Relaxed structures: Zn2WO4

In Zn2WO4, every W atom was replaced by Cr or Mo. Each began in the structure of Zn2WO4, and the atoms and the lattice relaxed within its symmetry.

Zn2WO4 (C2/c), relaxed in HSE06 (VASP):
{"group": "C2/c", "cell": {"a": 7.995, "b": 10.994, "c": 4.805, "beta": 115.06}, "sites": [["O", "8f", 0.149, 0.2969, 0.1767], ["O", "8f", 0.1502, 0.4506, 0.6571], ["W", "4e", 0, 0.3988, 0.25], ["Zn", "8f", 0.1441, 0.1194, 0.9675]]}

Zn2WO4 (C2/c), relaxed in PBEsol (GPAW):
{"group": "C2/c", "cell": {"a": 7.874, "b": 10.847, "c": 4.785, "beta": 114.97}, "sites": [["O", "8f", 0.1518, 0.2939, 0.1754], ["O", "8f", 0.1529, 0.4508, 0.6579], ["W", "4e", 0, 0.3976, 0.25], ["Zn", "8f", 0.143, 0.1188, 0.966]]}

Zn2WO4 (C2/c), relaxed in r2SCAN (VASP):
{"group": "C2/c", "cell": {"a": 7.933, "b": 10.895, "c": 4.804, "beta": 115.13}, "sites": [["O", "8f", 0.1518, 0.2942, 0.176], ["O", "8f", 0.1522, 0.4503, 0.6591], ["W", "4e", 0, 0.3974, 0.25], ["Zn", "8f", 0.1426, 0.119, 0.9663]]}

Zn2CrO4 (C2/c), spin-polarized, relaxed in PBEsol (GPAW) (doubtful: two programs disagree under PBEsol):
{"group": "C2/c", "cell": {"a": 8.585, "b": 8.99, "c": 5.207, "beta": 102.23}, "sites": [["Cr", "4e", 0, 0.3259, 0.75], ["O", "8f", 0.0973, 0.2277, 0.5359], ["O", "8f", 0.1526, 0.4279, 0.9661], ["Zn", "8f", 0.2042, 0.378, 0.3363]]}

Zn2CrO4 (C2/c), spin-polarized, relaxed in r2SCAN (VASP) (doubtful: two programs disagree under PBEsol):
{"group": "C2/c", "cell": {"a": 8.6, "b": 9.033, "c": 5.233, "beta": 102.57}, "sites": [["Cr", "4e", 0, 0.3256, 0.75], ["O", "8f", 0.0971, 0.228, 0.5351], ["O", "8f", 0.153, 0.429, 0.9662], ["Zn", "8f", 0.2051, 0.3781, 0.3355]]}

Zn2MoO4 (C2/c), relaxed in PBEsol (GPAW):
{"group": "C2/c", "cell": {"a": 7.791, "b": 10.827, "c": 4.775, "beta": 114.99}, "sites": [["Mo", "4e", 0, 0.3948, 0.25], ["O", "8f", 0.1496, 0.2931, 0.1674], ["O", "8f", 0.1577, 0.4524, 0.6474], ["Zn", "8f", 0.1464, 0.1154, 0.9657]]}

Zn2CrO4 (C2/c), held on the lattice of Zn2WO4, spin-polarized, relaxed in HSE06 (VASP):
{"group": "C2/c", "cell": {"a": 7.994, "b": 10.996, "c": 4.805, "beta": 115.06}, "sites": [["Cr", "4e", 0, 0.3587, 0.25], ["O", "8f", 0.1021, 0.2679, 0.0624], ["O", "8f", 0.1838, 0.4483, 0.5144], ["Zn", "8f", 0.2403, 0.3797, 0.9129]]}

Zn2CrO4 (C2/c), held on the lattice of Zn2WO4, spin-polarized, relaxed in PBEsol (GPAW):
{"group": "C2/c", "cell": {"a": 7.874, "b": 10.843, "c": 4.786, "beta": 114.96}, "sites": [["Cr", "4e", 0, 0.3593, 0.25], ["O", "8f", 0.1002, 0.2664, 0.0571], ["O", "8f", 0.1892, 0.4491, 0.5145], ["Zn", "8f", 0.2433, 0.3805, 0.9141]]}

Zn2CrO4 (C2/c), held on the lattice of Zn2WO4, spin-polarized, relaxed in r2SCAN (VASP):
{"group": "C2/c", "cell": {"a": 7.935, "b": 10.895, "c": 4.804, "beta": 115.13}, "sites": [["Cr", "4e", 0, 0.3589, 0.25], ["O", "8f", 0.1014, 0.2662, 0.0583], ["O", "8f", 0.1884, 0.4494, 0.5179], ["Zn", "8f", 0.243, 0.3805, 0.9165]]}
